Computed properties of Li5F3Cl2 (Immm)

This crystal was derived from Li5F3Br2 (Immm; itself made from LiF by substitution) by replacing Br by Cl.

Method
Quantum ESPRESSO relaxed the cell in LDA, with GBRV 1.5 ultrasoft LDA pseudopotentials, cutoffs of 45 Ry for the orbitals and 360 Ry for the density, and Gaussian smearing of 0.02 eV. A copy was also relaxed with the machine-learned potential PET-MAD-S 1.6.

Computing times, on virtual CPUs of a shared server
Method | k-points | One run
LDA (Quantum ESPRESSO) | 7×7×7 | 2.7 min on 2 CPUs
PET-MAD-S 1.6 | n/a | under 1 s on 1 CPU
One run is the wall time to compute the 10-atom cell from scratch, at fixed geometry with those k-points, plus any analysis of its bands, orbitals and charges, which differs between methods.

A machine-learned potential finds that this structure, once disturbed, distorts and gains at least 80 meV per atom.

Structure
The crystal is orthorhombic (Immm). Its primitive cell in extended XYZ format, in Å:
10
Lattice="-3.1111 0 0 0 4.4972 0 1.5555 -2.2486 -7.8108" pbc="T T T"
Li -1.556 2.249 -3.567
Li 0 0 -1.405
Li -1.556 2.249 0
Li -1.556 2.249 -6.406
Li 0 0 -4.244
F -1.556 0 -3.169
F -1.556 0 0
F 0 2.249 -4.642
Cl 0 2.249 -1.689
Cl -1.556 0 -6.122

Stability
At 0 K, PET-MAD-S 1.6 finds it unstable, with imaginary vibration at the zone centre (down to 218i cm⁻¹).

Properties
Method | Band gap (eV) | Formation energy (eV/atom) | Volume per atom (Å³) | Harmonic-mean electron mass (m_e)
LDA | 5.80 | −2.576 | 10.93 | 0.911
PET-MAD-S 1.6 | n/a | −2.611 | 11.80 | n/a

In LDA the gap is nearly direct; the valence edge is mainly Cl p; the conduction edge is mainly Li p.